Crystal record: Mg2PtLi (P63/mmc)

This crystal was derived from Mg2PtPb (P63/mmc; itself made from Mg2PtSi by substitution) by replacing Pb by Li.

We optimised the atoms and lattice with plane-wave PBEsol in VASP, keeping the symmetry. For comparison we relaxed it with the machine-learned potential PET-OMAD-S.

Computing times, on virtual CPUs of a shared server
Method | k-points | One run
PBEsol (VASP) | 9×9×4 | 80 s on 1 CPU
PET-OMAD-S | n/a | under 1 s on 1 CPU
One run is the wall time to compute the 8-atom cell from scratch, at fixed geometry with those k-points, plus any analysis of its bands, orbitals and charges, which differs between methods.

A machine-learned potential finds that this structure, once disturbed, distorts and gains at least 15 meV per atom. The density of states is a broadened average over interpolated bands, and can be 20% or more from the value at the Fermi level itself.

Hexagonal, P63/mmc (No. 194), with a = 4.452 Å, c = 8.144 Å
Mg 4f (2/3, 1/3, 0.082)
Pt 2c (1/3, 2/3, 1/4)
Li 2b (0, 0, 1/4)

At 0 K, PET-OMAD-S finds it unstable, with imaginary vibration in a supercell of 32 atoms (down to 62i cm⁻¹).

Formation energy (eV/atom): PBEsol gives −0.481, PET-OMAD-S gives −0.482
Volume per atom (Å³): PBEsol gives 17.47, PET-OMAD-S gives 17.44
Bulk modulus (GPa): PET-OMAD-S gives 64
Density of states at E_F (states/eV per atom): PBEsol gives 0.40

It has no band gap in PBEsol, and the states at the Fermi level are mainly Pt p and Pt d.